Relaxed structures: Ba2BiTaO6

In Ba2BiTaO6, every Bi atom was replaced by Al, As or La. Each began in the structure of Ba2BiTaO6, and the atoms and the lattice relaxed within its symmetry.

Ba2BiTaO6 (R-3), relaxed in r2SCAN+rVV10:
{"group": "R-3", "cell": {"a": 6.077, "c": 14.651}, "sites": [["Ba", "6c", 0, 0, 0.251], ["Bi", "3a", 0, 0, 0], ["O", "18f", 0.0298, 0.4608, 0.2447], ["Ta", "3b", 0, 0, 0.5]]}

Ba2AsTaO6 (Fm-3m), unstable to distortion according to a learned potential, relaxed in HSE06:
{"group": "Fm-3m", "cell": {"a": 8.274}, "sites": [["As", "4a", 0, 0, 0], ["Ba", "8c", 0.25, 0.25, 0.25], ["O", "24e", 0, 0, 0.2597], ["Ta", "4b", 0, 0, 0.5]]}

Ba2AsTaO6 (Fm-3m), unstable to distortion according to a learned potential, relaxed in r2SCAN+rVV10:
{"group": "Fm-3m", "cell": {"a": 8.268}, "sites": [["As", "4a", 0, 0, 0], ["Ba", "8c", 0.25, 0.25, 0.25], ["O", "24e", 0, 0, 0.2597], ["Ta", "4b", 0, 0, 0.5]]}

Ba2LaTaO6 (R-3), relaxed in r2SCAN+rVV10:
{"group": "R-3", "cell": {"a": 6.14, "c": 14.737}, "sites": [["Ba", "6c", 0, 0, 0.2523], ["La", "3a", 0, 0, 0], ["O", "18f", 0.0339, 0.456, 0.2446], ["Ta", "3b", 0, 0, 0.5]]}
